Relaxed structures: BaCaPb

Films of BaCaPb were cut with (001) or (100) faces. Each has the bulk's composition, and bare surfaces. The in-plane lattice was held at the bulk's, and all atoms relaxed.

The (001) surface of BaCaPb (Pnma), 9.6 Å film, relaxed in r2SCAN (VASP):
12
Lattice="8.9519 0 0 0 5.3581 0 0 0 21.3361" pbc="T T F"
Ba 4.767 4.019 6.45
Pb 6.786 1.34 7.403
Ca 1.017 1.34 7.474
Ca 7.7 4.019 8.938
Pb 2.089 4.019 9.054
Ba 4.496 1.34 10.016
Ba 0.02 1.34 11.32
Pb 6.565 4.019 12.282
Ca 3.224 4.019 12.398
Pb 2.31 1.34 13.933
Ca 5.493 1.34 13.862
Ba 0.291 4.019 14.886

The (001) surface of BaCaPb (Pnma), 9.6 Å film, relaxed in PBEsol (VASP):
12
Lattice="8.8095 0 0 0 5.2987 0 0 0 21.3361" pbc="T T F"
Ba 4.639 3.974 6.512
Pb 6.667 1.325 7.398
Ca 1.031 1.325 7.506
Ca 7.565 3.974 8.949
Pb 2.064 3.974 9.11
Ba 4.462 1.325 10.049
Ba 0.058 1.325 11.287
Pb 6.469 3.974 12.226
Ca 3.161 3.974 12.387
Ca 5.435 1.325 13.83
Pb 2.262 1.325 13.938
Ba 0.234 3.974 14.824

The (100) surface of BaCaPb (Pnma), 8.8 Å film, relaxed in r2SCAN (VASP):
12
Lattice="5.3581 0 0 0 9.7426 0 0 0 21.3403" pbc="T T F"
Pb 1.34 0.9 6.682
Ca 4.019 9.144 6.863
Ba 4.019 2.981 7.887
Ba 1.34 6.853 8.855
Ca 1.34 0.695 9.82
Pb 4.019 8.654 10.482
Pb 1.34 3.782 10.858
Ca 4.019 5.566 11.521
Ba 4.019 1.982 12.485
Ba 1.34 7.853 13.453
Ca 1.34 4.273 14.477
Pb 4.019 5.772 14.659

The (100) surface of BaCaPb (Pnma), 8.8 Å film, relaxed in PBEsol (VASP):
12
Lattice="5.2987 0 0 0 9.6363 0 0 0 21.3403" pbc="T T F"
Pb 1.325 0.944 6.738
Ca 3.974 9.051 6.954
Ba 3.974 2.956 8
Ba 1.325 6.741 8.847
Ca 1.325 0.672 9.848
Pb 3.974 8.544 10.455
Pb 1.325 3.726 10.885
Ca 3.974 5.49 11.493
Ba 3.974 1.923 12.494
Ba 1.325 7.774 13.34
Ca 1.325 4.233 14.386
Pb 3.974 5.763 14.602
